Relaxed structures: Li2AgSn2

Films of Li2AgSn2 with (001) faces were cut to different thicknesses. Each has the bulk's composition, and bare surfaces. Indices refer to the conventional cell of the ordered crystal (I41/amd). The in-plane lattice was held at the bulk's, and all atoms relaxed.

The (001) surface of Li2AgSn2 (I41/amd), 19.8 Å film, relaxed in PBEsol (VASP):
20
Lattice="4.5505 0 0 0 4.5505 0 0 0 30.9289" pbc="T T F"
Li 2.275 2.275 6.469
Sn 0 0 6.649
Ag 2.275 0 8.057
Sn 2.275 2.275 9.541
Li 0 0 9.637
Li 2.275 0 11.529
Sn 0 2.275 11.476
Ag 0 0 12.989
Sn 2.275 0 14.526
Li 0 2.275 14.492
Li 0 0 16.437
Sn 2.275 2.275 16.403
Ag 0 2.275 17.94
Li 2.275 2.275 19.4
Sn 0 0 19.453
Li 0 2.275 21.292
Sn 2.275 0 21.388
Ag 2.275 2.275 22.872
Sn 0 2.275 24.28
Li 2.275 0 24.46
